Relaxed structures: Ga4PAs3

In Ga4PAs3, one P atom in 4 was replaced by Ge or Te. All runs used one cell of 32 atoms, in which the atoms and the lattice relaxed.

Ga4PAs3 (P-4m2), relaxed in r2SCAN+D3(BJ):
{"group": "P-4m2", "cell": {"a": 3.952, "c": 11.155}, "sites": [["As", "1a", 0, 0, 0], ["As", "2f", 0.5, 0.5, 0.2543], ["Ga", "2g", 0, 0.5, 0.3815], ["Ga", "2g", 0, 0.5, 0.8728], ["P", "1d", 0, 0, 0.5]]}

Ga4PAs3 (P-4m2), relaxed in HSE06:
{"group": "P-4m2", "cell": {"a": 3.979, "c": 11.257}, "sites": [["As", "1a", 0, 0, 0], ["As", "2f", 0.5, 0.5, 0.2543], ["Ga", "2g", 0, 0.5, 0.3815], ["Ga", "2g", 0, 0.5, 0.8728], ["P", "1d", 0, 0, 0.5]]}

Ge substituting for P in Ga4PAs3 (P-4m2), 1 in 4, relaxed in r2SCAN:
{"group": "I-4m2", "cell": {"a": 7.938, "c": 22.622}, "sites": [["As", "2c", 0, 0.5, 0.25], ["As", "2d", 0, 0.5, 0.75], ["As", "4e", 0, 0, 0.2475], ["As", "16j", 0.2469, 0.2484, 0.6235], ["Ga", "8i", 0, 0.2466, 0.688], ["Ga", "8i", 0, 0.2502, 0.4411], ["Ga", "8i", 0, 0.252, 0.1853], ["Ga", "8i", 0, 0.2521, 0.9395], ["Ge", "2a", 0, 0, 0], ["P", "2b", 0, 0, 0.5], ["P", "4f", 0, 0.5, 0.5005]]}

Ge substituting for P in Ga4PAs3 (P-4m2), 1 in 4, relaxed in PBEsol:
{"group": "I-4m2", "cell": {"a": 7.926, "c": 22.576}, "sites": [["As", "2c", 0, 0.5, 0.25], ["As", "2d", 0, 0.5, 0.75], ["As", "4e", 0, 0, 0.2472], ["As", "16j", 0.2466, 0.2484, 0.6234], ["Ga", "8i", 0, 0.2462, 0.6881], ["Ga", "8i", 0, 0.2502, 0.4413], ["Ga", "8i", 0, 0.2522, 0.1851], ["Ga", "8i", 0, 0.2523, 0.9396], ["Ge", "2a", 0, 0, 0], ["P", "2b", 0, 0, 0.5], ["P", "4f", 0, 0.5, 0.5006]]}

Ge substituting for P in Ga4PAs3 (P-4m2), 1 in 4, relaxed in r2SCAN+D3(BJ):
{"group": "I-4m2", "cell": {"a": 7.9, "c": 22.515}, "sites": [["As", "2c", 0, 0.5, 0.25], ["As", "2d", 0, 0.5, 0.75], ["As", "4e", 0, 0, 0.2474], ["As", "16j", 0.2468, 0.2483, 0.6235], ["Ga", "8i", 0, 0.2465, 0.688], ["Ga", "8i", 0, 0.2502, 0.4412], ["Ga", "8i", 0, 0.2521, 0.1853], ["Ga", "8i", 0, 0.2521, 0.9395], ["Ge", "2a", 0, 0, 0], ["P", "2b", 0, 0, 0.5], ["P", "4f", 0, 0.5, 0.5005]]}

Te substituting for P in Ga4PAs3 (P-4m2), 1 in 4, relaxed in r2SCAN:
{"group": "I-4m2", "cell": {"a": 8.045, "c": 22.607}, "sites": [["As", "2c", 0, 0.5, 0.25], ["As", "2d", 0, 0.5, 0.75], ["As", "4e", 0, 0, 0.2475], ["As", "16j", 0.2449, 0.2469, 0.3754], ["Ga", "8i", 0, 0.2464, 0.6889], ["Ga", "8i", 0, 0.2468, 0.4412], ["Ga", "8i", 0, 0.2513, 0.1861], ["Ga", "8i", 0, 0.2766, 0.933], ["P", "2b", 0, 0, 0.5], ["P", "4f", 0, 0.5, 0.0008], ["Te", "2a", 0, 0, 0]]}

Te substituting for P in Ga4PAs3 (P-4m2), 1 in 4, relaxed in PBEsol:
{"group": "I-4m2", "cell": {"a": 8.033, "c": 22.559}, "sites": [["As", "2c", 0, 0.5, 0.25], ["As", "2d", 0, 0.5, 0.75], ["As", "4e", 0, 0, 0.2475], ["As", "16j", 0.2446, 0.247, 0.3755], ["Ga", "8i", 0, 0.2464, 0.6888], ["Ga", "8i", 0, 0.2468, 0.4414], ["Ga", "8i", 0, 0.2514, 0.1861], ["Ga", "8i", 0, 0.2764, 0.9331], ["P", "2b", 0, 0, 0.5], ["P", "4f", 0, 0.5, 0.001], ["Te", "2a", 0, 0, 0]]}

Te substituting for P in Ga4PAs3 (P-4m2), 1 in 4, relaxed in r2SCAN+D3(BJ):
{"group": "I-4m2", "cell": {"a": 8.008, "c": 22.463}, "sites": [["As", "2c", 0, 0.5, 0.25], ["As", "2d", 0, 0.5, 0.75], ["As", "4e", 0, 0, 0.2474], ["As", "16j", 0.2449, 0.2468, 0.3755], ["Ga", "8i", 0, 0.2464, 0.6889], ["Ga", "8i", 0, 0.2469, 0.4412], ["Ga", "8i", 0, 0.2514, 0.186], ["Ga", "8i", 0, 0.2769, 0.9331], ["P", "2b", 0, 0, 0.5], ["P", "4f", 0, 0.5, 0.001], ["Te", "2a", 0, 0, 0]]}

Te substituting for P in Ga4PAs3 (P-4m2), 1 in 4, relaxed in HSE06:
{"group": "I-4m2", "cell": {"a": 8.063, "c": 22.671}, "sites": [["As", "2c", 0, 0.5, 0.25], ["As", "2d", 0, 0.5, 0.75], ["As", "4e", 0, 0, 0.2477], ["As", "16j", 0.2449, 0.2472, 0.3755], ["Ga", "8i", 0, 0.2466, 0.6887], ["Ga", "8i", 0, 0.247, 0.4412], ["Ga", "8i", 0, 0.2512, 0.1862], ["Ga", "8i", 0, 0.2763, 0.9332], ["P", "2b", 0, 0, 0.5], ["P", "4f", 0, 0.5, 0.0008], ["Te", "2a", 0, 0, 0]]}
